Computed properties of Ag2SbGaSe4 (Ama2)

Ag2SbGaSe4 was built from Ag2SbGaSe4 (I-4) by rearranging the Ag and Sb atoms into a pattern of space group Ama2.

Method
We optimised the atoms and lattice with plane-wave r2SCAN in VASP, keeping the symmetry. We then ran the hybrid HSE06 (VASP) on the result. For comparison we relaxed it with PBEsol (VASP).

Computing times, on virtual CPUs of a shared Intel Xeon server
Method | k-points | One run
r2SCAN (VASP) | 4×4×3 | not given
r2SCAN (GPAW) | 4×4×3 | 8 min on 8 CPUs
PBEsol (VASP) | 4×4×3 | not given
MVS (VASP) | 4×4×3 | not given
M06 (VASP) | 2×2×2 | not given
HSE06 (VASP) | 2×2×2 | not given
One run is the wall time to compute the 16-atom cell from scratch, at fixed geometry with those k-points, plus any analysis of its bands, orbitals and charges, which differs between methods.

A machine-learned potential finds that this structure, once disturbed, distorts and gains at least 21 meV per atom. Spin-orbit coupling is left out of the properties listed below, though the crystal holds Sb.

Properties
Property | Method and value
Band gap (eV) | r2SCAN gives 0.09, HSE06 gives 0.36, PBEsol gives 0.00
Formation energy (eV/atom) | r2SCAN gives −0.263, PBEsol gives −0.172
Volume per atom (Å³) | r2SCAN gives 27.85, PBEsol gives 26.93

M06 typically makes a semiconductor's gap 0.5 eV too wide. The hybrid M06 in the program VASP disagrees on the band gap, giving 1.06 eV.

Stability
At 0 K, the machine-learned potential SevenNet-l3i5 finds it unstable, with imaginary vibration at the zone centre (down to 31i cm⁻¹). In r2SCAN another ordering, of space group Fmm2, lies 51 meV/atom lower.

Structure
data_Ag2SbGaSe4
_symmetry_space_group_name_H-M 'Ama2'
_symmetry_Int_Tables_number 40
_cell_length_a 8.967
_cell_length_b 8.42
_cell_length_c 11.802
_cell_angle_alpha 90
_cell_angle_beta 90
_cell_angle_gamma 90
loop_
_atom_site_label
_atom_site_fract_x
_atom_site_fract_y
_atom_site_fract_z
Ga1 0.25 0.276 0.2527
Se1 0.25 0.4869 0.3813
Se2 0.25 0.0156 0.3499
Se3 0.0207 0.2466 0.139
Ag1 0.25 0.2308 0.7453
Ag2 0 0 0.9927
Sb1 0 0 0.5001